Relaxed structures from a DFT study of interstitial Ti in SiC (F-43m)

They can include metastable forms, forms that only their symmetry keeps from distorting, and reference structures, such as a clean host or a free molecule. Many lattices were held, and may come from another functional.

A supercell with the defect (32 C, 32 Si and 1 Ti atoms, charge +4), relaxed in r2SCAN:
65
Lattice="0 8.7081 0 -8.7081 0 0 0 0 8.7081" pbc="T T T"
Ti -6.531 0 0
Si -4.116 0 0
Si -0.237 0 0
Si -2.177 2.212 0
Si -6.531 2.414 0
Si -4.319 4.354 0
Si -0.035 4.354 0
Si -6.531 6.293 0
Si -2.177 6.496 0
C -7.643 1.111 1.112
C -3.227 1.112 1.113
C -5.418 3.304 1.113
C -1.092 3.269 1.087
C -7.643 5.404 1.113
C -3.262 5.439 1.087
C -5.419 7.596 1.112
C -1.126 7.595 1.113
Si -2.177 0 2.212
Si -4.341 2.189 2.19
Si -0.048 2.225 2.225
Si -6.531 4.354 2.212
Si -2.177 4.354 2.189
Si -4.306 6.483 2.225
Si -0.012 6.518 2.19
Si -6.531 0 2.415
C -5.418 1.112 3.304
C -1.092 1.087 3.269
C -7.618 3.269 3.269
C -3.264 3.267 3.267
C -5.444 5.439 3.269
C -1.09 5.441 3.267
C -7.643 7.595 3.304
C -3.262 7.621 3.269
Si -4.319 0 4.354
Si -0.035 0 4.354
Si -6.531 2.212 4.354
Si -2.177 2.188 4.354
Si -4.342 4.354 4.354
Si -0.011 4.354 4.354
Si -6.531 6.496 4.354
Si -2.177 6.519 4.354
C -7.643 1.112 5.404
C -3.262 1.087 5.439
C -5.444 3.269 5.439
C -1.09 3.267 5.441
C -7.618 5.439 5.439
C -3.264 5.441 5.441
C -5.418 7.595 5.404
C -1.092 7.621 5.439
Si -6.531 0 6.294
Si -2.177 0 6.496
Si -4.306 2.225 6.483
Si -0.012 2.189 6.519
Si -6.531 4.354 6.496
Si -2.177 4.354 6.52
Si -4.341 6.518 6.519
Si -0.048 6.483 6.483
C -5.419 1.111 7.597
C -1.126 1.112 7.596
C -7.643 3.304 7.596
C -3.262 3.269 7.621
C -5.418 5.404 7.596
C -1.092 5.439 7.621
C -7.642 7.596 7.597
C -3.227 7.595 7.596

A supercell with the defect (108 C, 108 Si and 1 Ti atoms, charge +4), relaxed in r2SCAN:
217
Lattice="0 13.0622 0 -13.0622 0 0 0 0 13.0622" pbc="T T T"
Ti -10.886 -0.001 0
Si -4.354 0 0
Si -0.252 0 0
Si -2.217 2.205 0.005
Si -4.354 4.367 -0.001
Si -0.027 4.394 0.005
Si -10.885 6.531 0
Si -6.518 6.531 -0.001
Si -2.19 6.531 0
Si -8.68 8.668 0.005
Si -4.354 8.695 0
Si -10.886 10.634 0
Si -6.491 10.858 0.005
C -11.998 1.113 1.113
C -7.573 1.114 1.113
C -3.271 1.091 1.092
C -9.771 3.312 1.113
C -5.434 3.277 1.093
C -1.095 3.271 1.082
C -11.977 5.448 1.091
C -3.268 5.445 1.089
C -7.609 5.451 1.093
C -9.794 7.614 1.092
C -5.44 7.617 1.089
C -1.1 7.61 1.093
C -12 9.75 1.115
C -7.614 9.79 1.082
C -3.275 9.785 1.093
C -9.772 11.95 1.113
C -1.135 11.948 1.115
C -5.437 11.971 1.091
Si -2.217 0.005 2.205
Si -8.69 2.195 2.195
Si -4.355 2.186 2.186
Si -0.057 2.234 2.235
Si -10.89 4.394 2.204
Si -6.522 4.363 2.183
Si -2.191 4.368 2.188
Si -8.699 6.53 2.186
Si -4.354 6.531 2.184
Si -0.009 6.531 2.186
Si -10.88 8.668 2.205
Si -6.517 8.694 2.188
Si -2.186 8.699 2.183
Si -8.651 10.828 2.235
Si -4.354 10.876 2.186
Si -0.019 10.866 2.196
Si -6.491 13.057 2.204
Si -10.886 0 2.429
C -9.771 1.114 3.312
C -5.434 1.093 3.277
C -1.095 1.082 3.272
C -11.968 3.271 3.272
C -7.615 3.27 3.27
C -3.266 3.268 3.268
C -5.441 5.444 3.269
C -1.091 5.443 3.268
C -9.792 5.451 3.277
C -11.978 7.61 3.277
C -7.617 7.619 3.268
C -3.267 7.618 3.269
C -9.803 9.79 3.272
C -5.443 9.794 3.268
C -1.093 9.792 3.27
C -12 11.948 3.312
C -7.614 11.98 3.272
C -3.275 11.969 3.277
Si -4.354 0 4.367
Si -0.028 0.005 4.394
Si -10.891 2.205 4.394
Si -6.522 2.183 4.363
Si -2.191 2.187 4.368
Si -8.702 4.363 4.363
Si -4.355 4.36 4.36
Si -0.011 4.368 4.368
Si -10.885 6.531 4.367
Si -6.525 6.53 4.36
Si -2.183 6.532 4.36
Si -8.698 8.694 4.368
Si -4.353 8.702 4.36
Si -0.006 8.699 4.363
Si -10.88 10.857 4.394
Si -6.517 10.874 4.368
Si -2.186 10.879 4.363
Si -8.68 13.057 4.394
C -11.977 1.091 5.448
C -3.268 1.089 5.445
C -5.441 3.269 5.444
C -1.091 3.268 5.443
C -11.975 5.445 5.445
C -7.617 5.444 5.444
C -3.267 5.443 5.444
C -9.796 7.617 5.445
C -5.442 7.618 5.444
C -1.092 7.618 5.444
C -7.617 9.794 5.443
C -3.267 9.793 5.444
C -9.794 11.971 5.448
C -5.44 11.973 5.445
C -7.609 1.093 5.451
C -9.792 3.277 5.451
C -11.978 9.785 5.452
C -1.1 11.969 5.452
Si -10.885 0 6.531
Si -6.518 0 6.531
Si -2.19 0 6.531
Si -8.699 2.187 6.53
Si -4.354 2.183 6.531
Si -0.009 2.186 6.532
Si -10.885 4.367 6.531
Si -6.525 4.36 6.53
Si -2.183 4.36 6.532
Si -8.702 6.531 6.531
Si -4.354 6.531 6.531
Si -0.006 6.531 6.531
Si -10.885 8.695 6.531
Si -6.525 8.702 6.532
Si -2.183 8.702 6.53
Si -8.699 10.876 6.532
Si -4.354 10.879 6.531
Si -0.009 10.876 6.531
C -9.794 1.091 7.614
C -5.44 1.09 7.617
C -1.1 1.093 7.611
C -11.978 3.277 7.611
C -7.617 3.268 7.619
C -3.267 3.269 7.618
C -9.796 5.445 7.617
C -5.442 5.444 7.619
C -1.092 5.444 7.618
C -11.975 7.617 7.617
C -7.617 7.618 7.618
C -3.267 7.618 7.619
C -9.792 9.786 7.611
C -5.441 9.793 7.618
C -1.091 9.794 7.62
C -11.977 11.971 7.614
C -7.609 11.97 7.611
C -3.268 11.973 7.617
Si -8.68 0.006 8.668
Si -4.354 0 8.695
Si -10.879 2.205 8.668
Si -6.516 2.188 8.693
Si -2.186 2.183 8.699
Si -8.697 4.369 8.693
Si -4.353 4.36 8.702
Si -0.006 4.363 8.699
Si -10.885 6.531 8.695
Si -6.525 6.532 8.702
Si -2.183 6.53 8.702
Si -8.702 8.7 8.699
Si -4.355 8.702 8.702
Si -0.011 8.694 8.694
Si -10.89 10.858 8.668
Si -6.522 10.879 8.699
Si -2.191 10.874 8.694
Si -0.027 13.057 8.668
C -11.999 1.114 9.75
C -7.613 1.083 9.79
C -3.274 1.093 9.786
C -9.802 3.272 9.79
C -5.442 3.268 9.794
C -1.093 3.27 9.792
C -7.617 5.443 9.794
C -3.267 5.444 9.794
C -11.978 5.451 9.786
C -9.792 7.611 9.786
C -5.441 7.618 9.794
C -1.091 7.619 9.794
C -11.968 9.79 9.791
C -7.615 9.792 9.792
C -3.266 9.794 9.794
C -9.771 11.949 9.75
C -5.434 11.97 9.786
C -1.095 11.98 9.791
Si -10.884 0.001 10.635
Si -8.651 2.234 10.828
Si -0.057 10.828 10.828
Si -6.491 0.006 10.857
Si -4.353 2.187 10.876
Si -0.018 2.195 10.867
Si -10.879 4.394 10.857
Si -6.516 4.369 10.874
Si -2.186 4.363 10.879
Si -8.699 6.532 10.876
Si -4.354 6.531 10.879
Si -0.009 6.53 10.876
Si -10.891 8.668 10.857
Si -6.522 8.7 10.879
Si -2.191 8.694 10.875
Si -8.69 10.867 10.867
Si -4.355 10.876 10.876
Si -2.217 13.057 10.857
C -9.771 1.114 11.948
C -1.135 1.114 11.948
C -11.999 3.312 11.948
C -9.771 9.75 11.948
C -11.998 11.95 11.949
C -7.573 11.949 11.948
C -5.437 1.091 11.971
C -7.613 3.272 11.979
C -3.274 3.277 11.969
C -9.794 5.448 11.971
C -5.44 5.445 11.973
C -1.1 5.451 11.969
C -11.977 7.614 11.971
C -7.609 7.611 11.969
C -3.268 7.617 11.973
C -5.434 9.786 11.969
C -1.095 9.79 11.98
C -3.271 11.971 11.971
Si -8.458 0.001 13.061
Si -6.491 2.205 13.056
Si -10.884 2.428 13.061
Si -8.68 4.394 13.056
Si -0.028 8.668 13.057
Si -2.217 10.857 13.057

A supercell with the defect (32 C, 32 Si and 1 Ti atoms, charge +4), relaxed in HSE06 with r2SCAN's correction to the forces for the k-mesh:
65
Lattice="0 8.6873 0 -8.6873 0 0 0 0 8.6873" pbc="T T T"
Ti -6.516 0 0
C -7.622 1.104 1.106
C -3.22 1.109 1.111
C -5.406 3.295 1.111
C -1.09 3.26 1.085
C -7.627 5.39 1.111
C -3.256 5.426 1.085
C -5.411 7.581 1.106
C -1.125 7.576 1.111
Si -2.171 0.001 2.206
Si -4.33 2.186 2.184
Si -0.046 2.22 2.218
Si -6.515 4.345 2.206
Si -2.171 4.345 2.182
Si -4.296 6.469 2.218
Si -0.012 6.504 2.184
Si -6.515 0.001 2.407
C -5.406 1.109 3.297
C -1.09 1.083 3.261
C -7.601 3.26 3.261
C -3.257 3.258 3.26
C -5.432 5.426 3.261
C -1.088 5.427 3.26
C -7.627 7.576 3.297
C -3.256 7.602 3.261
Si -4.308 0.001 4.343
Si -0.034 0.001 4.343
Si -6.515 2.208 4.343
Si -2.171 2.184 4.343
Si -4.331 4.344 4.343
Si -0.01 4.345 4.343
Si -6.515 6.481 4.343
Si -2.171 6.505 4.343
C -7.627 1.109 5.392
C -3.256 1.083 5.428
C -5.432 3.259 5.428
C -1.089 3.258 5.429
C -7.601 5.426 5.428
C -3.257 5.427 5.429
C -5.406 7.576 5.392
C -1.09 7.602 5.428
Si -6.514 0.001 6.278
Si -2.171 0.001 6.48
Si -4.296 2.22 6.467
Si -0.012 2.186 6.502
Si -6.515 4.344 6.48
Si -2.171 4.344 6.503
Si -4.33 6.503 6.502
Si -0.046 6.469 6.467
C -5.411 1.104 7.583
C -1.125 1.109 7.578
C -7.627 3.295 7.578
C -3.256 3.259 7.604
C -5.406 5.39 7.578
C -1.09 5.426 7.604
C -7.622 7.581 7.583
C -3.22 7.576 7.578
Si -4.106 0.001 8.686
Si -0.236 0.001 8.686
Si -2.171 2.208 8.686
Si -6.515 2.409 8.686
Si -4.308 4.344 8.686
Si -0.034 4.345 8.686
Si -6.514 6.28 8.686
Si -2.171 6.481 8.686

A supercell with the defect (32 C, 32 Si and 1 Ti atoms, charge +4), relaxed in PBEsol with r2SCAN's correction to the forces for the k-mesh:
65
Lattice="0 8.7165 0 -8.7165 0 0 0 0 8.7165" pbc="T T T"
Ti -6.538 0 0
Si -0.233 0.001 -0.001
C -7.65 1.11 1.112
C -3.231 1.114 1.116
C -5.423 3.306 1.116
C -1.094 3.271 1.088
C -7.653 5.408 1.116
C -3.266 5.443 1.088
C -5.427 7.604 1.112
C -1.129 7.6 1.116
Si -2.178 0.001 2.212
Si -4.345 2.192 2.191
Si -0.046 2.227 2.225
Si -6.536 4.359 2.212
Si -2.178 4.359 2.19
Si -4.31 6.491 2.225
Si -0.012 6.525 2.191
Si -6.537 0.001 2.412
C -5.423 1.114 3.308
C -1.094 1.087 3.273
C -7.626 3.271 3.273
C -3.268 3.269 3.271
C -5.451 5.443 3.273
C -1.092 5.445 3.272
C -7.653 7.6 3.308
C -3.266 7.628 3.273
Si -4.323 0.001 4.357
Si -0.033 0.001 4.357
Si -6.536 2.214 4.357
Si -2.178 2.191 4.357
Si -4.346 4.359 4.357
Si -0.011 4.359 4.357
Si -6.536 6.504 4.357
Si -2.178 6.527 4.357
C -7.653 1.114 5.41
C -3.266 1.087 5.445
C -5.45 3.271 5.445
C -1.092 3.269 5.447
C -7.626 5.443 5.445
C -3.268 5.445 5.447
C -5.423 7.601 5.41
C -1.094 7.628 5.445
Si -6.536 0.001 6.303
Si -2.178 0.001 6.502
Si -4.31 2.227 6.489
Si -0.011 2.193 6.524
Si -6.536 4.359 6.502
Si -2.178 4.359 6.525
Si -4.345 6.526 6.524
Si -0.046 6.491 6.489
C -5.427 1.11 7.606
C -1.129 1.114 7.602
C -7.653 3.306 7.602
C -3.266 3.271 7.629
C -5.423 5.408 7.602
C -1.094 5.443 7.63
C -7.649 7.604 7.606
C -3.231 7.601 7.602
Si -4.123 0.001 8.715
Si -2.178 2.214 8.715
Si -6.536 2.414 8.715
Si -4.323 4.359 8.715
Si -0.033 4.359 8.715
Si -6.537 6.304 8.716
Si -2.178 6.504 8.715
